TiCr5Al2 (P-4m2)

TiCr5Al2 was modelled from TiCr5Ga2 (P-4m2) by replacing Ga by Al.

The geometry is from r2SCAN (VASP, 450 eV cutoff) under symmetry constraints. Single-point runs followed with the hybrid HSE06 (VASP). Values from PBEsol (GPAW) and the machine-learned potential PET-OMat-S follow a separate relaxation.

Computing times, on virtual CPUs of a shared AMD EPYC server
Method | k-points | One run
r2SCAN (VASP) | 9×9×9 | not given
r2SCAN (GPAW) | 9×9×9 | 3.7 min on 8 CPUs
PBEsol (GPAW) | 9×9×9 | 2.8 min on 4 CPUs
revTPSS (VASP) | 9×9×9 | not given
OFR2 (VASP) | 9×9×9 | not given
HSE06 (VASP) | 8×8×8 | not given
PET-OMat-S | n/a | under 1 s on 1 CPU
One run is the wall time to compute the 8-atom cell from scratch, at fixed geometry with those k-points, plus any analysis of its bands, orbitals and charges, which differs between methods. HSE06 (VASP) takes its exact exchange from every second k-point along each axis.

The properties listed below are for a state with no moment on Cr. HSE06 tends to make a metal's bands too wide and its moments too large, so a GGA is often nearer to measurement. The density of states is a broadened average over interpolated bands, and can be 20% or more from the value at the Fermi level itself.

{"space_group": "P-4m2 (No. 115)", "abc_angstrom": [4.644, 4.644, 4.626], "angles": [90, 90, 90], "sites": [["Ti", "1a", 0, 0, 0], ["Cr", "1d", 0, 0, 0.5], ["Cr", "4k", 0.5, 0.2515, 0.2489], ["Al", "2g", 0, 0.5, 0.2591]]}

Property | Method and value
Formation energy (eV/atom) | r2SCAN gives 0.106, PET-OMat-S gives −0.044
Volume per atom (Å³) | r2SCAN gives 12.47, PBEsol gives 12.39, PET-OMat-S gives 12.86
Bulk modulus (GPa) | PET-OMat-S gives 135
Density of states at E_F (states/eV per atom) | r2SCAN gives 0.70, HSE06 gives 0.33, PBEsol gives 0.76

It has no band gap in r2SCAN, and the states at the Fermi level are mainly Cr d. It has none in HSE06 either.

At 0 K, PET-OMat-S finds no imaginary vibration in a supercell of 64 atoms. In r2SCAN it is unstable against its elements.